Computed properties of Ba2ZnO2BrCl (Cm)

This crystal was derived from Ba2ZnO2Cl2 (C2/m) by replacing 50% of the Cl by Br in an ordered pattern.

Method
Structure relaxed by HSE06 in our DFT code. Relaxed separately: r2SCAN (our DFT code) and the hybrid HISS+SOC (our DFT code).

Computing times, on virtual CPUs of a shared AMD EPYC server
Method | k-points | One run
HSE06 (our DFT code) | 7×7×4 | 70 s on 4 CPUs
r2SCAN (our DFT code) | 7×7×4 | 1.6 min on 1 CPU
TPSS (VASP) | 7×7×4 | not given
HISS+SOC (our DFT code) | 4×4×2 | 5.8 min on 2 CPUs
HSE06+BSE (VASP) | 6×6×3 | not given
One run is the wall time to compute the 7-atom cell from scratch, at fixed geometry with those k-points, plus any analysis of its bands, orbitals and charges, which differs between methods. Semilocal runs correct the energies, forces and stresses of HISS+SOC (our DFT code) for a coarse k-mesh, and a single run's time leaves them out. The time of a method with +BSE in its name includes its semilocal bands and screening, but not the run whose gap it borrows.

The formation energy's elemental references include the Br2 molecule. HISS is a doubly range-separated hybrid on PBE, with exact exchange only at middle range.

Properties
Property | HSE06 | r2SCAN | HISS+SOC
Band gap (eV) | 5.33 | 4.41 | 6.12
Formation energy (eV/atom) | −2.346 | −2.500 | n/a
Volume per atom (Å³) | 24.47 | 24.21 | 24.06
Bulk modulus (GPa) | n/a | n/a | 39
Harmonic-mean electron mass (m_e) | n/a | 0.441 | 0.418
Shear modulus (GPa) | n/a | n/a | 18

In HSE06 the gap is indirect. Local-orbital LDA in the program SIESTA disagrees on the volume per atom, giving 21.85 Å³. TASK in the program GPAW has no result, as it didn't converge within the allowed steps. Excitons were added by the Bethe-Salpeter equation (HSE06+BSE, in VASP), on PBEsol bands moved rigidly to the gap of HSE06. In tests, such excitons' binding energies lay up to 35% above those of published calculations. The ions are held still. In a polar crystal their screening weakens the real binding, at times severalfold if it is well under 1 eV. The equation's k-mesh and limited bands can put its refractive index 5% off, or 10% near the absorption edge. HSE06's gap is often 1 to 3 eV too narrow in a wide-gap crystal, and about 1 eV in a thin film, which puts the excitons too low by as much, and an index up to 15% too high. In HSE06+BSE, the lowest direct exciton's binding energy is 0.89 eV and the mean refractive index at 589 nm is 2.01. The binding energy counts from the smallest direct gap, and that exciton is dark or weak.

Stability
At 0 K, HSE06 finds no imaginary vibration at the zone centre. Its HSE06 energy of mixing from Ba2ZnO2Cl2 and Ba2ZnO2Br2 in the C2/m structure is +4 meV/atom.

Structure
data_Ba2ZnO2BrCl
_symmetry_space_group_name_H-M 'Cm'
_symmetry_Int_Tables_number 8
_cell_length_a 11.755
_cell_length_b 4.216
_cell_length_c 8.071
_cell_angle_alpha 90
_cell_angle_beta 121.08
_cell_angle_gamma 90
loop_
_atom_site_label
_atom_site_fract_x
_atom_site_fract_y
_atom_site_fract_z
O1 0.1694 0 0.0619
O2 0.8304 0 0.9394
Br1 0.4324 0 0.6497
Cl1 0.5683 0 0.3477
Zn1 0.0005 0 0.0033
Ba1 0.1967 0 0.7582
Ba2 0.8025 0 0.2399

Zn has 2 Br at 3.30, 2 Cl at 3.24 and 2 O at 1.79 Å.